Crystal record: MgGeO3 (Cm)

The starting structure is that of Ga2O3 (C2/m), with Ga replaced by equal parts of Mg and Ge in one ordered arrangement.

We optimised the atoms and lattice with plane-wave PBEsol in Quantum ESPRESSO, keeping the symmetry. For comparison we relaxed it with the machine-learned potential MACE-MPA-0+D3(BJ).

Computing times, on virtual CPUs of a shared server
Method | k-points | One run
PBEsol (Quantum ESPRESSO) | 8×4×8 | 77 s on 6 CPUs
HSE06 (VASP) | 5×3×5 | not given
MACE-MPA-0+D3(BJ) | n/a | under 1 s on 1 CPU
One run is the wall time to compute the 10-atom cell from scratch, at fixed geometry with those k-points, plus any analysis of its bands, orbitals and charges, which differs between methods.

data_MgGeO3
_symmetry_space_group_name_H-M 'Cm'
_symmetry_Int_Tables_number 8
_cell_length_a 12.454
_cell_length_b 2.975
_cell_length_c 6.028
_cell_angle_alpha 90
_cell_angle_beta 104.05
_cell_angle_gamma 90
loop_
_atom_site_label
_atom_site_fract_x
_atom_site_fract_y
_atom_site_fract_z
O1 0.5058 0 0.7418
O2 0.4909 0 0.2542
O3 0.8259 0 0.4072
O4 0.177 0 0.5403
O5 0.155 0 0.1307
O6 0.8255 0 0.9171
Mg1 0.3524 0 0.6959
Mg2 0.0956 0 0.7927
Ge1 0.6678 0 0.3253
Ge2 0.904 0 0.195

Method | Formation energy (eV/atom) | Bulk modulus (GPa)
PBEsol | −2.019 | n/a
MACE-MPA-0+D3(BJ) | −2.177 | 120

A sample of this composition has been made, with a cell that fits Pbca (Hunt et al., 2020).

At 0 K, MACE-MPA-0+D3(BJ) finds no imaginary vibration in a supercell of 20 atoms.